Relaxed structures: ZnGeN2

Biaxial strain was applied to ZnGeN2 in the (0001) plane. Positive strain is tensile. Indices refer to the conventional cell of the ordered crystal (R-3m). The atoms and the rest of the lattice relaxed, so that the only stress is the imposed one.

ZnGeN2 (R-3m), relaxed in PBE+U (VASP):
{"group": "R-3m", "cell": {"a": 2.983, "c": 15.072}, "sites": [["Ge", "3b", 0, 0, 0.5], ["N", "6c", 0, 0, 0.2414], ["Zn", "3a", 0, 0, 0]]}

ZnGeN2 (R-3m), -1% biaxial strain in the (0001) plane, relaxed in PBEsol (Quantum ESPRESSO):
{"group": "R-3m", "cell": {"a": 2.925, "c": 15.123}, "sites": [["Ge", "3b", 0, 0, 0.5], ["N", "6c", 0, 0, 0.2399], ["Zn", "3a", 0, 0, 0]]}

ZnGeN2 (R-3m), -1% biaxial strain in the (0001) plane, relaxed in PBE+U (VASP):
{"group": "R-3m", "cell": {"a": 2.953, "c": 15.126}, "sites": [["Ge", "3b", 0, 0, 0.5], ["N", "6c", 0, 0, 0.2414], ["Zn", "3a", 0, 0, 0]]}

ZnGeN2 (R-3m), -0.5% biaxial strain in the (0001) plane, relaxed in PBEsol (Quantum ESPRESSO):
{"group": "R-3m", "cell": {"a": 2.94, "c": 15.089}, "sites": [["Ge", "3b", 0, 0, 0.5], ["N", "6c", 0, 0, 0.24], ["Zn", "3a", 0, 0, 0]]}

ZnGeN2 (R-3m), -0.5% biaxial strain in the (0001) plane, relaxed in PBE+U (VASP):
{"group": "R-3m", "cell": {"a": 2.968, "c": 15.099}, "sites": [["Ge", "3b", 0, 0, 0.5], ["N", "6c", 0, 0, 0.2414], ["Zn", "3a", 0, 0, 0]]}

ZnGeN2 (R-3m), +0.5% biaxial strain in the (0001) plane, relaxed in PBEsol (Quantum ESPRESSO):
{"group": "R-3m", "cell": {"a": 2.969, "c": 15.021}, "sites": [["Ge", "3b", 0, 0, 0.5], ["N", "6c", 0, 0, 0.24], ["Zn", "3a", 0, 0, 0]]}

ZnGeN2 (R-3m), +0.5% biaxial strain in the (0001) plane, relaxed in PBE+U (VASP):
{"group": "R-3m", "cell": {"a": 2.998, "c": 15.044}, "sites": [["Ge", "3b", 0, 0, 0.5], ["N", "6c", 0, 0, 0.2414], ["Zn", "3a", 0, 0, 0]]}

ZnGeN2 (R-3m), +1% biaxial strain in the (0001) plane, relaxed in PBEsol (Quantum ESPRESSO):
{"group": "R-3m", "cell": {"a": 2.984, "c": 14.987}, "sites": [["Ge", "3b", 0, 0, 0.5], ["N", "6c", 0, 0, 0.24], ["Zn", "3a", 0, 0, 0]]}

ZnGeN2 (R-3m), +1% biaxial strain in the (0001) plane, relaxed in PBE+U (VASP):
{"group": "R-3m", "cell": {"a": 3.013, "c": 15.017}, "sites": [["Ge", "3b", 0, 0, 0.5], ["N", "6c", 0, 0, 0.2414], ["Zn", "3a", 0, 0, 0]]}

ZnGeN2 (R-3m), +1% biaxial strain in the (0001) plane, other dimensions held, relaxed in PBEsol (Quantum ESPRESSO):
{"group": "R-3m", "cell": {"a": 2.984, "c": 15.055}, "sites": [["Ge", "3b", 0, 0, 0.5], ["N", "6c", 0, 0, 0.2399], ["Zn", "3a", 0, 0, 0]]}

ZnGeN2 (R-3m), +1% biaxial strain in the (0001) plane, other dimensions held, relaxed in PBE+U (VASP):
{"group": "R-3m", "cell": {"a": 3.013, "c": 15.071}, "sites": [["Ge", "3b", 0, 0, 0.5], ["N", "6c", 0, 0, 0.2413], ["Zn", "3a", 0, 0, 0]]}
